Relaxed structures: SnGe2SeTe2

Films of SnGe2SeTe2 with (010) faces were cut to different thicknesses. Each has the bulk's composition, and bare surfaces. Indices refer to the conventional cell of the ordered crystal (Cm). On the tetragonal axes of the simpler crystal in which Ge and Se aren't told apart, (010) is of the type {100}. The in-plane lattice was held at the bulk's, and all atoms relaxed.

The (010) surface of SnGe2SeTe2 (Cm), 8.4 Å film, relaxed in PBEsol (GPAW) (doubtful: the k-mesh, or the interpolation on it, may be too coarse):
24
Lattice="17.8636 0.0142 0 -0.082 4.2301 0 0 0 19.2631" pbc="T T F"
Te 6.212 2.026 6.341
Te 17.777 2.045 6.296
Sn 2.929 2.029 6.569
Se 12.047 2.029 6.688
Ge 14.672 2.032 6.83
Ge 8.973 2.046 6.867
Ge 0.014 4.144 8.134
Ge 5.846 4.145 8.177
Se 3.032 4.143 8.357
Sn 11.878 4.146 8.482
Te 15.035 4.146 8.645
Te 8.799 4.16 8.699
Te 6.144 2.024 10.618
Te 17.772 2.053 10.564
Sn 2.987 2.024 10.781
Se 12.005 2.035 10.906
Ge 8.987 2.036 11.129
Ge 14.819 2.037 11.086
Ge 5.699 4.14 12.433
Ge 0 4.154 12.396
Se 3.074 4.137 12.575
Sn 11.82 4.151 12.694
Te 15.103 4.148 12.922
Te 8.805 4.153 12.967
